Relaxed structures from a DFT study of Na on W's site in WSe2 (P63/mmc)

They can include metastable forms and reference structures, such as a clean host or a free molecule. Learned potentials proposed many of the starting structures, and made any amorphous part.

A periodic cell (NaSe76W37, charge -1), relaxed in r2SCAN+rVV10:
114
Lattice="-11.5501 -8.5737 0 -13.2001 5.7158 0 -6.6001 0 -13.1509" pbc="T T T"
Se -16.325 -7.721 -11.561
Se -18.151 -4.555 -11.561
Se -26.306 -1.951 -11.553
Se -16.496 -1.802 -11.558
Se -24.718 -4.785 -11.536
Se -21.422 -4.78 -11.51
Se -14.944 -4.816 -11.465
Se -9.958 -1.951 -11.528
Se -23.072 -1.916 -11.527
Se -13.235 -1.942 -11.534
Se -19.812 -1.83 -11.534
Se -24.791 0.93 -11.534
Se -11.606 0.92 -11.534
Se -8.361 0.885 -11.535
Se -21.476 0.976 -11.535
Se -18.171 0.994 -11.531
Se -14.851 0.955 -11.537
Se -19.809 3.838 -11.514
Se -16.45 3.772 -11.533
W -14.746 -6.818 -9.863
Na -18.107 -6.64 -9.866
W -26.348 -3.833 -9.863
W -23.08 -3.83 -9.864
W -13.236 -3.839 -9.863
W -19.83 -3.711 -9.864
W -16.576 -3.642 -9.863
W -24.721 -0.97 -9.864
W -11.601 -0.985 -9.863
W -8.325 -0.983 -9.864
W -21.454 -0.912 -9.863
W -18.146 -0.896 -9.863
W -14.85 -0.935 -9.863
W -9.96 1.846 -9.864
W -23.147 1.874 -9.863
W -19.83 1.932 -9.863
W -16.489 1.894 -9.863
W -13.218 1.895 -9.863
W -18.094 4.689 -9.864
Se -14.943 -4.816 -8.261
Se -16.326 -7.72 -8.167
Se -21.421 -4.781 -8.217
Se -11.591 -4.786 -8.193
Se -18.151 -4.556 -8.167
Se -26.305 -1.951 -8.173
Se -9.958 -1.951 -8.199
Se -23.072 -1.916 -8.2
Se -13.235 -1.942 -8.193
Se -19.813 -1.83 -8.193
Se -16.497 -1.802 -8.169
Se -11.605 0.919 -8.192
Se -8.358 0.887 -8.194
Se -21.476 0.976 -8.191
Se -18.172 0.994 -8.196
Se -14.851 0.955 -8.189
Se -19.809 3.838 -8.214
Se -16.451 3.773 -8.194
Se -13.168 3.789 -8.19
Se -18.147 -6.668 -4.963
Se -14.844 -6.669 -4.954
Se -19.802 -3.808 -4.956
Se -16.497 -3.809 -4.957
Se -13.199 -3.814 -4.951
Se -18.151 -0.952 -4.952
Se -14.848 -0.952 -4.951
Se -11.549 -0.953 -4.953
Se -8.249 -0.954 -4.957
Se -4.949 -0.954 -4.954
Se -19.802 1.906 -4.952
Se -16.501 1.906 -4.951
Se -13.2 1.907 -4.951
Se -9.901 1.907 -4.958
Se -11.548 -6.668 -4.943
Se -23.1 -3.808 -4.95
Se -9.902 -3.812 -4.949
Se -21.452 -0.953 -4.949
Se -14.85 4.766 -4.948
W -13.199 -7.62 -3.281
W -21.45 -4.763 -3.289
W -18.149 -4.762 -3.296
W -14.85 -4.764 -3.288
W -11.55 -4.762 -3.28
W -8.25 -4.763 -3.286
W -23.098 -1.905 -3.279
W -19.8 -1.905 -3.287
W -16.499 -1.906 -3.29
W -13.199 -1.906 -3.288
W -9.898 -1.905 -3.289
W -6.6 -1.905 -3.288
W -18.151 0.953 -3.287
W -14.85 0.954 -3.287
W -11.549 0.954 -3.29
W -8.249 0.954 -3.296
W -4.948 0.953 -3.293
W -16.5 3.812 -3.286
W -13.199 3.812 -3.286
Se -14.852 -6.668 -1.621
Se -11.549 -6.668 -1.612
Se -23.098 -3.813 -1.619
Se -19.798 -3.812 -1.626
Se -16.501 -3.812 -1.626
Se -13.203 -3.809 -1.62
Se -9.898 -3.807 -1.619
Se -6.602 -3.811 -1.622
Se -21.446 -0.952 -1.618
Se -18.148 -0.953 -1.625
Se -14.85 -0.953 -1.625
Se -11.549 -0.952 -1.625
Se -8.249 -0.949 -1.628
Se -4.95 -0.95 -1.624
Se -16.5 1.906 -1.624
Se -13.199 1.906 -1.623
Se -9.897 1.904 -1.627
Se -6.599 1.907 -1.632
Se -14.85 4.763 -1.619

A periodic cell (NaSe76W37, charge +1), relaxed in r2SCAN+rVV10:
114
Lattice="-11.5501 -8.5737 0 -13.2001 5.7158 0 -6.6001 0 -13.1509" pbc="T T T"
Se -16.326 -7.702 -11.564
Se -18.165 -4.572 -11.561
Se -16.498 -1.829 -11.55
Se -8.401 0.846 -11.56
Se -16.434 3.773 -11.551
Se -24.706 -4.769 -11.537
Se -21.397 -4.793 -11.488
Se -14.9 -4.79 -11.494
Se -9.976 -1.968 -11.547
Se -26.305 -1.939 -11.547
Se -23.067 -1.911 -11.53
Se -13.225 -1.936 -11.538
Se -19.816 -1.808 -11.545
Se -24.77 0.929 -11.531
Se -11.61 0.919 -11.55
Se -21.461 0.984 -11.531
Se -18.164 0.992 -11.538
Se -14.847 0.954 -11.542
Se -19.797 3.869 -11.496
W -14.745 -6.757 -9.878
Na -18.141 -6.659 -9.866
W -26.354 -3.833 -9.865
W -23.068 -3.815 -9.86
W -13.219 -3.834 -9.863
W -19.774 -3.673 -9.871
W -16.525 -3.679 -9.852
W -24.711 -0.965 -9.857
W -11.592 -0.977 -9.865
W -8.377 -0.997 -9.881
W -21.455 -0.911 -9.857
W -18.151 -0.901 -9.864
W -14.845 -0.939 -9.869
W -23.13 1.881 -9.857
W -19.811 1.937 -9.863
W -16.49 1.897 -9.87
W -13.21 1.903 -9.869
W -18.024 4.72 -9.852
W -9.999 1.819 -9.845
Se -16.344 -7.724 -8.169
Se -21.395 -4.785 -8.229
Se -14.899 -4.798 -8.235
Se -11.574 -4.784 -8.186
Se -18.139 -4.571 -8.163
Se -26.324 -1.94 -8.18
Se -23.068 -1.912 -8.185
Se -13.228 -1.933 -8.194
Se -9.965 -1.949 -8.181
Se -19.807 -1.818 -8.178
Se -16.49 -1.814 -8.179
Se -11.633 0.916 -8.177
Se -8.415 0.873 -8.168
Se -21.457 0.987 -8.186
Se -18.16 0.994 -8.195
Se -14.848 0.954 -8.197
Se -16.426 3.759 -8.18
Se -13.16 3.8 -8.193
Se -19.805 3.873 -8.236
Se -18.149 -6.668 -4.961
Se -14.845 -6.669 -4.952
Se -19.8 -3.809 -4.953
Se -16.497 -3.809 -4.955
Se -13.2 -3.813 -4.95
Se -18.149 -0.952 -4.95
Se -14.849 -0.952 -4.95
Se -8.25 -0.954 -4.954
Se -4.949 -0.955 -4.953
Se -19.801 1.908 -4.951
Se -9.902 1.907 -4.954
Se -11.549 -6.668 -4.944
Se -23.098 -3.809 -4.949
Se -9.902 -3.811 -4.949
Se -21.451 -0.953 -4.949
Se -11.55 -0.952 -4.95
Se -16.5 1.906 -4.95
Se -13.2 1.907 -4.949
Se -14.85 4.765 -4.948
W -13.2 -7.621 -3.282
W -21.449 -4.763 -3.288
W -18.148 -4.762 -3.293
W -14.849 -4.763 -3.288
W -11.55 -4.763 -3.282
W -8.25 -4.762 -3.288
W -23.098 -1.905 -3.282
W -19.799 -1.905 -3.288
W -16.498 -1.905 -3.288
W -13.2 -1.906 -3.288
W -9.899 -1.905 -3.288
W -6.6 -1.905 -3.287
W -18.15 0.954 -3.288
W -14.85 0.954 -3.287
W -11.55 0.954 -3.287
W -8.25 0.953 -3.294
W -4.948 0.953 -3.293
W -16.5 3.811 -3.287
W -13.199 3.812 -3.287
Se -14.853 -6.668 -1.624
Se -11.549 -6.668 -1.615
Se -23.098 -3.812 -1.622
Se -19.797 -3.811 -1.627
Se -16.499 -3.812 -1.626
Se -13.202 -3.809 -1.621
Se -9.899 -3.809 -1.622
Se -6.602 -3.811 -1.624
Se -21.446 -0.951 -1.622
Se -18.149 -0.953 -1.625
Se -14.85 -0.952 -1.625
Se -11.55 -0.952 -1.625
Se -4.95 -0.95 -1.626
Se -8.25 -0.95 -1.627
Se -16.501 1.905 -1.624
Se -13.2 1.908 -1.623
Se -9.897 1.905 -1.627
Se -6.599 1.906 -1.632
Se -14.85 4.762 -1.621

A periodic cell (NaSe76W37, charge -2, atomic moments summing to 0.9 μB), relaxed in r2SCAN+rVV10:
114
Lattice="-11.5501 -8.5737 0 -13.2001 5.7158 0 -6.6001 0 -13.1509" pbc="T T T"
Se -16.338 -7.724 -11.563
Se -24.719 -4.781 -11.533
Se -21.425 -4.784 -11.506
Se -14.921 -4.802 -11.483
Se -18.162 -4.589 -11.544
Se -9.983 -1.959 -11.542
Se -26.327 -1.947 -11.543
Se -23.078 -1.914 -11.529
Se -13.244 -1.937 -11.532
Se -19.819 -1.83 -11.531
Se -16.507 -1.82 -11.549
Se -24.79 0.926 -11.53
Se -11.618 0.919 -11.534
Se -8.395 0.862 -11.539
Se -21.475 0.983 -11.532
Se -18.174 0.995 -11.53
Se -14.857 0.952 -11.538
Se -16.445 3.765 -11.542
Se -19.816 3.865 -11.492
W -14.756 -6.763 -9.864
Na -18.133 -6.674 -9.864
W -26.359 -3.841 -9.863
W -23.08 -3.822 -9.863
W -13.238 -3.835 -9.863
W -19.816 -3.716 -9.864
W -16.548 -3.673 -9.863
W -24.724 -0.972 -9.864
W -11.608 -0.988 -9.863
W -8.384 -0.996 -9.864
W -21.462 -0.908 -9.863
W -18.157 -0.899 -9.863
W -14.86 -0.932 -9.863
W -23.152 1.881 -9.863
W -19.826 1.936 -9.863
W -16.491 1.892 -9.863
W -13.226 1.892 -9.863
W -9.988 1.855 -9.864
W -18.05 4.706 -9.864
Se -16.338 -7.724 -8.165
Se -21.424 -4.783 -8.221
Se -14.92 -4.802 -8.244
Se -11.59 -4.79 -8.197
Se -18.161 -4.589 -8.183
Se -9.982 -1.959 -8.185
Se -26.327 -1.947 -8.184
Se -23.078 -1.913 -8.198
Se -13.244 -1.937 -8.194
Se -19.819 -1.83 -8.196
Se -16.507 -1.821 -8.177
Se -11.617 0.919 -8.193
Se -8.394 0.863 -8.189
Se -21.474 0.983 -8.195
Se -18.174 0.995 -8.197
Se -14.857 0.952 -8.189
Se -16.445 3.766 -8.185
Se -13.168 3.793 -8.194
Se -19.815 3.866 -8.236
Se -18.148 -6.668 -4.963
Se -14.846 -6.669 -4.954
Se -23.099 -3.808 -4.951
Se -19.802 -3.809 -4.956
Se -16.497 -3.81 -4.957
Se -13.199 -3.813 -4.95
Se -18.15 -0.953 -4.953
Se -14.848 -0.952 -4.951
Se -11.55 -0.953 -4.952
Se -8.25 -0.954 -4.958
Se -4.949 -0.953 -4.956
Se -19.801 1.907 -4.953
Se -16.5 1.906 -4.951
Se -13.2 1.908 -4.951
Se -9.901 1.907 -4.958
Se -11.549 -6.668 -4.943
Se -9.902 -3.812 -4.949
Se -21.452 -0.953 -4.95
Se -14.85 4.766 -4.949
W -13.201 -7.62 -3.281
W -21.45 -4.762 -3.288
W -18.149 -4.762 -3.295
W -14.85 -4.764 -3.287
W -11.55 -4.763 -3.28
W -8.25 -4.764 -3.287
W -23.098 -1.906 -3.28
W -19.801 -1.905 -3.288
W -16.499 -1.907 -3.289
W -13.2 -1.907 -3.287
W -9.899 -1.905 -3.288
W -6.6 -1.904 -3.289
W -18.15 0.954 -3.289
W -14.849 0.954 -3.287
W -11.55 0.954 -3.288
W -8.249 0.953 -3.297
W -4.948 0.953 -3.294
W -16.5 3.812 -3.287
W -13.199 3.812 -3.287
Se -14.853 -6.669 -1.62
Se -11.549 -6.668 -1.612
Se -23.099 -3.812 -1.617
Se -19.798 -3.811 -1.626
Se -16.5 -3.812 -1.625
Se -13.201 -3.81 -1.617
Se -9.898 -3.809 -1.619
Se -6.601 -3.81 -1.623
Se -21.447 -0.952 -1.618
Se -18.149 -0.953 -1.625
Se -14.85 -0.953 -1.624
Se -11.549 -0.952 -1.623
Se -8.249 -0.95 -1.627
Se -4.95 -0.95 -1.624
Se -16.5 1.906 -1.624
Se -13.199 1.908 -1.622
Se -9.897 1.905 -1.627
Se -6.6 1.906 -1.631
Se -14.85 4.763 -1.618

A periodic cell (NaSe76W37, atomic moments summing to 0.9 μB), relaxed in r2SCAN+rVV10:
114
Lattice="-11.5501 -8.5737 0 -13.2001 5.7158 0 -6.6001 0 -13.1509" pbc="T T T"
Se -16.336 -7.702 -11.559
Se -18.154 -4.544 -11.561
Se -16.495 -1.802 -11.551
Se -8.387 0.879 -11.55
Se -24.712 -4.767 -11.536
Se -21.399 -4.776 -11.494
Se -14.92 -4.791 -11.48
Se -26.311 -1.933 -11.546
Se -23.07 -1.905 -11.529
Se -13.23 -1.929 -11.534
Se -9.963 -1.944 -11.535
Se -19.813 -1.802 -11.542
Se -24.78 0.94 -11.534
Se -11.617 0.928 -11.543
Se -21.469 0.992 -11.533
Se -18.165 1.004 -11.532
Se -14.849 0.965 -11.537
Se -16.441 3.782 -11.539
Se -19.802 3.859 -11.503
W -14.754 -6.774 -9.865
Na -18.134 -6.64 -9.864
W -26.349 -3.823 -9.863
W -23.073 -3.814 -9.862
W -13.226 -3.827 -9.862
W -19.792 -3.666 -9.865
W -16.543 -3.651 -9.86
W -24.715 -0.956 -9.861
W -11.598 -0.97 -9.863
W -8.343 -0.984 -9.863
W -21.455 -0.901 -9.861
W -18.149 -0.888 -9.862
W -14.846 -0.926 -9.863
W -9.979 1.827 -9.862
W -23.14 1.888 -9.861
W -19.819 1.942 -9.862
W -16.487 1.907 -9.863
W -13.215 1.911 -9.863
W -18.062 4.714 -9.86
Se -16.338 -7.705 -8.167
Se -21.398 -4.776 -8.233
Se -14.919 -4.793 -8.244
Se -11.581 -4.776 -8.189
Se -18.15 -4.545 -8.164
Se -26.314 -1.933 -8.179
Se -23.07 -1.906 -8.194
Se -13.23 -1.929 -8.191
Se -9.963 -1.942 -8.189
Se -19.811 -1.805 -8.182
Se -16.493 -1.8 -8.174
Se -11.618 0.928 -8.183
Se -8.388 0.883 -8.177
Se -21.469 0.992 -8.19
Se -18.164 1.004 -8.193
Se -14.849 0.965 -8.19
Se -16.439 3.78 -8.186
Se -13.162 3.806 -8.19
Se -19.802 3.859 -8.22
Se -18.148 -6.668 -4.961
Se -14.845 -6.669 -4.952
Se -19.801 -3.808 -4.953
Se -16.497 -3.809 -4.954
Se -11.549 -0.952 -4.951
Se -8.25 -0.954 -4.954
Se -4.949 -0.955 -4.952
Se -19.801 1.906 -4.95
Se -9.901 1.906 -4.955
Se -11.549 -6.668 -4.943
Se -23.098 -3.808 -4.949
Se -13.2 -3.813 -4.95
Se -9.902 -3.812 -4.948
Se -21.452 -0.953 -4.948
Se -18.15 -0.952 -4.95
Se -14.849 -0.952 -4.95
Se -16.5 1.906 -4.949
Se -13.2 1.907 -4.95
Se -14.85 4.766 -4.947
W -13.2 -7.621 -3.281
W -21.45 -4.763 -3.287
W -18.149 -4.762 -3.294
W -14.85 -4.764 -3.287
W -11.55 -4.762 -3.281
W -8.25 -4.763 -3.286
W -23.098 -1.905 -3.28
W -19.8 -1.905 -3.287
W -16.499 -1.906 -3.288
W -13.2 -1.906 -3.287
W -9.899 -1.905 -3.288
W -6.6 -1.905 -3.287
W -18.151 0.953 -3.287
W -14.85 0.954 -3.287
W -11.549 0.954 -3.288
W -8.249 0.953 -3.294
W -4.948 0.953 -3.293
W -16.5 3.811 -3.286
W -13.199 3.812 -3.286
Se -14.853 -6.669 -1.622
Se -11.549 -6.668 -1.613
Se -23.098 -3.813 -1.62
Se -19.798 -3.812 -1.626
Se -16.5 -3.812 -1.626
Se -13.202 -3.809 -1.621
Se -9.898 -3.808 -1.62
Se -6.602 -3.811 -1.622
Se -21.447 -0.952 -1.62
Se -18.149 -0.953 -1.625
Se -14.85 -0.952 -1.625
Se -11.549 -0.952 -1.625
Se -4.95 -0.95 -1.625
Se -8.249 -0.95 -1.627
Se -16.501 1.905 -1.623
Se -13.199 1.907 -1.623
Se -9.898 1.904 -1.627
Se -6.599 1.906 -1.631
Se -14.85 4.762 -1.62

A periodic cell (NaSe76W37, charge -4, atomic moments summing to 0.8 μB), relaxed in r2SCAN+rVV10:
114
Lattice="-11.5501 -8.5737 0 -13.2001 5.7158 0 -6.6001 0 -13.1509" pbc="T T T"
Se -16.352 -7.689 -11.552
Se -18.145 -4.582 -11.552
Se -24.7 -4.765 -11.527
Se -21.391 -4.776 -11.491
Se -14.889 -4.78 -11.492
Se -26.325 -1.926 -11.54
Se -23.058 -1.9 -11.527
Se -13.226 -1.921 -11.526
Se -9.959 -1.936 -11.543
Se -19.798 -1.811 -11.541
Se -16.494 -1.822 -11.544
Se -24.767 0.939 -11.526
Se -11.602 0.929 -11.543
Se -8.384 0.88 -11.55
Se -21.454 1.001 -11.526
Se -18.15 1.01 -11.527
Se -14.842 0.966 -11.533
Se -16.43 3.792 -11.545
Se -19.795 3.878 -11.49
Na -18.14 -6.652 -9.862
W -14.744 -6.719 -9.861
W -26.346 -3.824 -9.861
W -23.057 -3.806 -9.861
W -13.219 -3.824 -9.861
W -19.785 -3.673 -9.862
W -16.498 -3.68 -9.861
W -24.708 -0.969 -9.861
W -11.587 -0.968 -9.861
W -8.352 -0.997 -9.861
W -21.436 -0.894 -9.861
W -18.143 -0.885 -9.861
W -14.854 -0.92 -9.86
W -23.136 1.906 -9.861
W -16.469 1.921 -9.86
W -13.205 1.899 -9.86
W -9.99 1.853 -9.861
W -19.802 1.954 -9.861
W -18.037 4.722 -9.861
Se -16.352 -7.689 -8.171
Se -21.391 -4.776 -8.232
Se -14.889 -4.78 -8.23
Se -11.566 -4.777 -8.195
Se -18.145 -4.583 -8.172
Se -26.325 -1.926 -8.182
Se -23.058 -1.9 -8.195
Se -13.226 -1.921 -8.195
Se -9.958 -1.936 -8.179
Se -19.798 -1.811 -8.181
Se -16.495 -1.823 -8.178
Se -11.601 0.929 -8.178
Se -8.383 0.881 -8.172
Se -21.454 1.001 -8.195
Se -18.15 1.01 -8.194
Se -14.843 0.966 -8.187
Se -16.431 3.792 -8.176
Se -13.15 3.809 -8.194
Se -19.795 3.879 -8.231
Se -18.148 -6.668 -4.967
Se -14.846 -6.669 -4.957
Se -23.1 -3.807 -4.951
Se -19.802 -3.809 -4.96
Se -16.498 -3.811 -4.961
Se -13.198 -3.813 -4.951
Se -18.151 -0.954 -4.954
Se -14.847 -0.954 -4.951
Se -11.549 -0.954 -4.954
Se -8.25 -0.954 -4.961
Se -4.948 -0.952 -4.96
Se -19.802 1.905 -4.955
Se -16.5 1.906 -4.952
Se -13.199 1.908 -4.951
Se -9.9 1.907 -4.961
Se -14.849 4.767 -4.951
Se -11.549 -6.668 -4.943
Se -9.902 -3.813 -4.948
Se -21.453 -0.953 -4.949
W -13.202 -7.62 -3.279
W -21.451 -4.762 -3.285
W -18.149 -4.761 -3.296
W -14.85 -4.764 -3.286
W -11.55 -4.762 -3.276
W -8.25 -4.764 -3.284
W -23.099 -1.906 -3.276
W -19.802 -1.906 -3.286
W -16.5 -1.908 -3.289
W -13.198 -1.908 -3.284
W -9.898 -1.906 -3.286
W -6.599 -1.905 -3.288
W -18.151 0.953 -3.286
W -14.849 0.954 -3.286
W -11.549 0.953 -3.288
W -8.25 0.953 -3.297
W -4.947 0.954 -3.293
W -16.5 3.813 -3.286
W -13.199 3.813 -3.284
Se -14.853 -6.669 -1.614
Se -11.551 -6.669 -1.605
Se -23.099 -3.811 -1.611
Se -19.798 -3.812 -1.621
Se -16.501 -3.813 -1.621
Se -13.202 -3.811 -1.611
Se -9.899 -3.809 -1.611
Se -6.6 -3.809 -1.618
Se -21.448 -0.953 -1.611
Se -18.149 -0.954 -1.621
Se -14.851 -0.953 -1.621
Se -11.548 -0.952 -1.618
Se -8.247 -0.949 -1.624
Se -4.95 -0.949 -1.621
Se -16.5 1.906 -1.62
Se -13.198 1.906 -1.617
Se -9.897 1.904 -1.624
Se -6.6 1.906 -1.629
Se -14.851 4.764 -1.613

A periodic cell (NaSe36W17, charge +1), relaxed in HSE06:
54
Lattice="9.9001 0 0 4.95 8.5737 0 0 0 13.1509" pbc="T T T"
Se 1.809 0.865 1.583
Se 5.015 0.944 1.622
Se 8.19 0.88 1.596
Se 9.862 3.986 1.595
Se 4.979 6.683 1.647
Se 8.282 6.711 1.564
Se 11.526 6.669 1.605
Se 3.264 3.794 1.669
Se 6.636 3.794 1.676
W 13.146 7.618 3.236
W 3.346 1.823 3.259
W 6.578 1.855 3.34
Na 9.95 1.943 3.285
W 4.951 4.757 3.287
W 11.506 4.849 3.308
W 8.254 4.894 3.278
W 6.712 7.557 3.3
W 9.907 7.626 3.287
Se 3.264 3.787 4.899
Se 6.632 3.826 4.93
Se 4.953 6.698 4.9
Se 1.767 0.835 4.976
Se 4.931 0.936 4.963
Se 8.161 0.929 4.979
Se 9.908 4.003 4.992
Se 8.3 6.681 5.011
Se 11.572 6.729 4.956
Se 3.313 1.91 8.215
Se 6.612 1.907 8.211
Se 9.912 1.911 8.213
Se 4.959 4.769 8.215
Se 8.262 4.769 8.213
Se 11.561 4.769 8.212
Se 6.61 7.625 8.215
Se 9.912 7.628 8.217
Se 13.213 7.628 8.215
W 1.668 0.964 9.864
W 4.968 0.966 9.864
W 8.267 0.964 9.863
W 3.315 3.821 9.863
W 6.617 3.821 9.859
W 9.918 3.823 9.862
W 4.966 6.681 9.866
W 8.265 6.678 9.862
W 11.57 6.68 9.862
Se 3.31 1.911 11.514
Se 6.614 1.913 11.511
Se 9.911 1.913 11.512
Se 4.96 4.767 11.511
Se 8.259 4.769 11.51
Se 11.561 4.771 11.511
Se 6.612 7.628 11.511
Se 9.912 7.627 11.508
Se 13.208 7.63 11.514

A periodic cell (NaSe36W17, net moment 1 μB), relaxed in HSE06:
54
Lattice="9.9001 0 0 4.95 8.5737 0 0 0 13.1509" pbc="T T T"
Se 1.804 0.851 1.588
Se 4.993 0.944 1.619
Se 8.189 0.904 1.601
Se 9.878 4.005 1.595
Se 8.287 6.704 1.562
Se 11.55 6.699 1.613
Se 3.249 3.784 1.679
Se 6.63 3.807 1.665
Se 4.967 6.679 1.655
W 3.349 1.806 3.277
W 6.582 1.862 3.3
Na 9.95 1.941 3.285
W 4.943 4.751 3.287
W 8.237 4.903 3.284
W 11.494 4.861 3.295
W 6.702 7.536 3.291
W 9.906 7.627 3.287
W 13.161 7.615 3.276
Se 3.25 3.78 4.893
Se 6.628 3.814 4.917
Se 4.961 6.682 4.913
Se 1.792 0.841 4.978
Se 4.97 0.941 4.958
Se 8.183 0.917 4.971
Se 9.892 4.007 4.985
Se 8.294 6.693 5.012
Se 11.562 6.714 4.959
Se 3.311 1.911 8.212
Se 6.612 1.91 8.212
Se 9.913 1.911 8.211
Se 4.959 4.768 8.213
Se 8.261 4.769 8.213
Se 11.561 4.769 8.211
Se 6.61 7.627 8.214
Se 9.912 7.629 8.215
Se 13.212 7.628 8.212
W 1.668 0.964 9.864
W 4.967 0.967 9.863
W 8.268 0.965 9.863
W 3.315 3.821 9.863
W 6.616 3.821 9.862
W 9.917 3.823 9.862
W 4.966 6.679 9.863
W 8.265 6.679 9.863
W 11.57 6.679 9.862
Se 3.311 1.911 11.515
Se 6.613 1.912 11.513
Se 9.912 1.913 11.514
Se 4.959 4.767 11.513
Se 8.26 4.769 11.511
Se 11.561 4.77 11.513
Se 6.611 7.627 11.513
Se 9.913 7.627 11.51
Se 13.211 7.628 11.514

A periodic cell (NaSe36W17, charge -1), relaxed in HSE06:
54
Lattice="9.9001 0 0 4.95 8.5737 0 0 0 13.1509" pbc="T T T"
Se 1.816 0.835 1.59
Se 4.992 0.943 1.603
Se 8.2 0.921 1.624
Se 9.886 4.025 1.592
Se 8.296 6.697 1.568
Se 11.562 6.719 1.604
Se 3.224 3.767 1.696
Se 6.615 3.81 1.661
Se 4.956 6.67 1.655
W 3.371 1.775 3.289
W 6.571 1.874 3.287
Na 9.978 1.957 3.282
W 4.935 4.749 3.287
W 8.208 4.905 3.29
W 11.476 4.895 3.287
W 6.691 7.51 3.284
W 9.921 7.637 3.288
W 13.17 7.601 3.287
Se 8.205 0.92 4.947
Se 3.224 3.768 4.88
Se 6.614 3.809 4.915
Se 4.957 6.671 4.917
Se 1.813 0.838 4.978
Se 4.995 0.941 4.973
Se 9.885 4.022 4.984
Se 8.293 6.7 5.007
Se 11.563 6.717 4.971
Se 3.311 1.911 8.21
Se 6.613 1.911 8.21
Se 9.913 1.912 8.209
Se 4.958 4.767 8.211
Se 8.259 4.769 8.211
Se 11.56 4.77 8.208
Se 6.61 7.627 8.213
Se 9.912 7.63 8.214
Se 13.212 7.63 8.209
W 1.667 0.963 9.864
W 4.966 0.967 9.863
W 8.267 0.964 9.863
W 3.313 3.819 9.863
W 6.614 3.82 9.863
W 9.916 3.823 9.862
W 4.964 6.678 9.862
W 8.263 6.678 9.863
W 11.57 6.678 9.862
Se 3.311 1.91 11.517
Se 6.614 1.91 11.517
Se 9.912 1.913 11.517
Se 4.958 4.767 11.514
Se 8.26 4.769 11.513
Se 11.561 4.77 11.515
Se 6.609 7.626 11.515
Se 9.914 7.627 11.511
Se 13.212 7.628 11.515

A periodic cell (NaSe36W17, charge -3, net moment 2 μB), relaxed in HSE06:
54
Lattice="9.9001 0 0 4.95 8.5737 0 0 0 13.1509" pbc="T T T"
Se 1.774 0.875 1.587
Se 4.969 0.934 1.58
Se 8.163 0.906 1.609
Se 9.896 3.969 1.583
Se 8.274 6.688 1.603
Se 11.542 6.705 1.586
Se 3.249 3.781 1.687
Se 6.615 3.804 1.662
Se 4.95 6.681 1.661
W 3.387 1.802 3.285
W 6.526 1.86 3.282
Na 9.931 1.928 3.285
W 4.94 4.756 3.284
W 8.244 4.855 3.284
W 11.503 4.889 3.283
W 6.667 7.567 3.284
W 9.914 7.635 3.284
W 13.135 7.578 3.286
Se 3.248 3.783 4.881
Se 6.616 3.803 4.903
Se 4.95 6.68 4.91
Se 1.777 0.875 4.982
Se 4.973 0.932 4.988
Se 8.165 0.901 4.96
Se 9.895 3.967 4.985
Se 8.274 6.687 4.965
Se 11.541 6.7 4.982
Se 3.299 1.904 8.203
Se 6.601 1.903 8.203
Se 9.9 1.906 8.203
Se 4.948 4.762 8.205
Se 8.249 4.761 8.202
Se 11.547 4.761 8.201
Se 6.597 7.621 8.203
Se 9.898 7.623 8.209
Se 13.199 7.625 8.2
W 1.656 0.955 9.859
W 4.954 0.961 9.861
W 8.253 0.956 9.86
W 3.301 3.812 9.86
W 6.604 3.812 9.86
W 9.903 3.817 9.86
W 4.952 6.673 9.86
W 8.249 6.669 9.86
W 11.558 6.67 9.858
Se 3.297 1.903 11.519
Se 6.603 1.902 11.519
Se 9.9 1.905 11.517
Se 4.948 4.761 11.515
Se 8.248 4.761 11.516
Se 11.549 4.762 11.517
Se 6.598 7.621 11.517
Se 9.901 7.619 11.511
Se 13.199 7.623 11.517

A periodic cell (NaSe36W17, charge -4, net moment 1 μB), relaxed in HSE06:
54
Lattice="9.9001 0 0 4.95 8.5737 0 0 0 13.1509" pbc="T T T"
Se 1.778 0.882 1.599
Se 4.964 0.937 1.601
Se 8.16 0.895 1.61
Se 9.904 3.939 1.588
Se 8.291 6.672 1.599
Se 11.544 6.671 1.593
Se 3.293 3.805 1.665
Se 6.623 3.811 1.654
Se 4.967 6.708 1.676
W 3.384 1.866 3.288
W 6.532 1.88 3.283
Na 9.929 1.914 3.294
W 4.961 4.771 3.286
W 8.254 4.843 3.284
W 11.548 4.844 3.286
W 6.719 7.581 3.289
W 9.913 7.605 3.286
W 13.113 7.574 3.29
Se 3.293 3.805 4.909
Se 6.626 3.809 4.912
Se 4.967 6.704 4.906
Se 1.787 0.877 4.984
Se 4.969 0.934 4.971
Se 8.16 0.889 4.965
Se 9.904 3.937 4.984
Se 8.292 6.669 4.973
Se 11.543 6.667 4.981
Se 3.299 1.906 8.197
Se 6.601 1.903 8.198
Se 9.901 1.907 8.201
Se 4.949 4.766 8.198
Se 8.248 4.762 8.197
Se 11.548 4.762 8.195
Se 6.597 7.619 8.197
Se 9.901 7.624 8.206
Se 13.198 7.625 8.194
W 1.659 0.951 9.857
W 4.953 0.967 9.86
W 8.252 0.955 9.857
W 3.301 3.814 9.858
W 6.604 3.811 9.857
W 9.903 3.822 9.859
W 4.952 6.675 9.858
W 8.246 6.668 9.858
W 11.561 6.665 9.857
Se 3.296 1.904 11.521
Se 6.604 1.902 11.522
Se 9.901 1.905 11.514
Se 4.951 4.763 11.517
Se 8.245 4.762 11.518
Se 11.548 4.762 11.52
Se 6.599 7.621 11.519
Se 9.901 7.62 11.511
Se 13.198 7.625 11.518
